Trigonal NaLiV2O4 from first principles

NaLiV2O4 was derived from NaLiNb2O4 (P-3m1; itself made from LiNbO2 by substitution) by replacing Nb by V.

How was it computed?
PBE: plane-wave DFT (VASP), gave the structure
G0W0@PBE: many-body GW (VASP), at the PBE geometry
PET-MAD-S 1.6: machine-learned potential, relaxed for itself
HSE06: hybrid DFT (VASP), at the PBE geometry

Computing times, on virtual CPUs of a shared server
Method | k-points | One run
PBE (VASP) | 10×10×2 | not given
r2SCAN (Quantum ESPRESSO) | 10×10×2 | 6.1 min on 2 CPUs
HSE06 (VASP) | 6×6×1 | not given
G0W0@PBE (VASP) | 5×5×1 | not given
PET-MAD-S 1.6 | n/a | under 1 s on 1 CPU
One run is the wall time to compute the 8-atom cell from scratch, at fixed geometry with those k-points, plus any analysis of its bands, orbitals and charges, which differs between methods.

The G0W0@PBE k-mesh misses a band edge, which was reached by a step of 0.28 eV along the PBE bands.

Where are the atoms?
The crystal is trigonal (P-3m1). Its primitive cell in extended XYZ format, in Å:
8
Lattice="2.7761 0 0 -1.388 2.4042 0 0 0 10.794" pbc="T T T"
Li 0 0 5.397
O 0 1.603 1.642
O 0 1.603 4.082
O 1.388 0.801 6.712
O 1.388 0.801 9.152
Na 0 0 0
V 0 1.603 7.935
V 1.388 0.801 2.859

Na has 6 O at 2.29 Å; Li has 6 O at 2.07 Å; V has 6 O at 2.01 to 2.02 Å.

What does the calculation predict?
Property | Method and value
Band gap (eV) | PBE gives 0.81, G0W0@PBE gives 1.37, HSE06 gives 1.35
Formation energy (eV/atom) | PBE gives −2.260
Volume per atom (Å³) | PBE gives 9.01, PET-MAD-S 1.6 gives 8.77
Bulk modulus (GPa) | PBE gives 161, PET-MAD-S 1.6 gives 167
Harmonic-mean electron mass (m_e) | PBE gives 1.314
Harmonic-mean hole mass (m_e) | PBE gives 0.94
Shear modulus (GPa) | PBE gives 113, PET-MAD-S 1.6 gives 117

In PBE the gap is indirect; the valence edge is mainly V d and O p; the conduction edge is mainly V d.

What is known of its stability?
At 0 K, PBE finds no imaginary vibration at the zone centre.